FeAs2CrP6 (C2/c)

The starting structure is that of FeP4 (C2/c), with the Fe on one of its sites replaced by Cr, and the P on one of its sites replaced by As.

Method
VASP relaxed the atoms and the lattice in PBE, with PBE PAW potentials (P, Cr_pv, Fe_pv, As), a 520 eV cutoff, Gaussian smearing of 0.1 eV and 6×6×2 k-points along the computed cell's own vectors. The spins are collinear and spin–orbit coupling is left out, so no moment has an orbital part. An atom's moment is the part within a sphere round it, so the atoms' moments needn't add up to the cell's. In a test, such moments on V to Ni lay typically 0.2 to 0.4 μB from measured ordered moments. In a test, a search of spin orders like the one below ended with antiparallel spins for three in four known antiferromagnets, and with parallel ones for seven in eight ferromagnets.

Computing times, on virtual CPUs of a shared Intel Xeon server
Method | k-points | Work | Runs | Total CPU time
PBE (VASP) | 6×6×2 | 1 cell of 20 atoms, relaxed | 6 | 2.5 h
A total includes any relaxation, mostly from another method's geometry, and further runs for band edges, spin states, other properties or references, whose cells and meshes can differ.

A machine-learned potential finds that the relaxed structure, once disturbed, distorts and gains about 20 meV per atom or more. The PBE formation energy is against the pure elements, each relaxed by the same method, and has no fitted corrections. In a test on known compounds, such values lay typically 0.05 eV per atom from measured enthalpies, and over 0.18 in one case of ten. It doesn't show whether the crystal is stable against other compounds.

Structure
The crystal is monoclinic (C2/c). Its 20-atom cell in fractional coordinates:
a, b, c = 6.01, 6.01, 11.476 Å; α, β, γ = 91.69°, 91.69°, 128.39°
P 0.5581 0.3565 0.4705
P 0.3565 0.5581 0.9705
P 0.4419 0.6435 0.5295
P 0.3653 0.2461 0.2831
P 0.2461 0.3653 0.7831
P 0.5563 0.056 0.7896
P 0.6347 0.7539 0.7169
P 0.6435 0.4419 0.0295
P 0.7539 0.6347 0.2169
P 0.056 0.5563 0.2896
P 0.944 0.4437 0.7104
P 0.4437 0.944 0.2104
Cr 0.0966 0.9034 0.75
Cr 0.9034 0.0966 0.25
Fe 0 0.5 0.5
Fe 0.5 0 0
As 0.8434 0.0416 0.4541
As 0.9584 0.1566 0.0459
As 0.0416 0.8434 0.9541
As 0.1566 0.9584 0.5459

Spin moments in μB, in the same order of atoms:
PBE: 0.00 0.00 0.00 −0.02 −0.02 −0.01 −0.02 0.00 −0.02 −0.01 −0.01 −0.01 1.70 1.70 0.34 0.34 0.00 0.00 0.00 0.00

Results
Net spin moment of the 20-atom cell: PBE gives 4.12 μB
Formation energy: PBE gives −0.196 eV/atom
Volume: PBE gives 16.21 Å³ per atom

In PBE the state given has parallel spins, and no gap or one of under 0.1 eV. Its spins started with sizes of 3 μB on Cr and 3 μB on Fe. The crystal was first relaxed from a start with parallel spins, and one other pattern of signs was then tried at that geometry. The first state is the one given. The other had antiparallel spins that cancel, and lay within 1 meV per atom of Cr of it, above or below. So small a difference leaves the true order open. The relaxation kept the symmetry of the atoms and their starting spins. Any distortions of under 0.02 Å were then averaged out.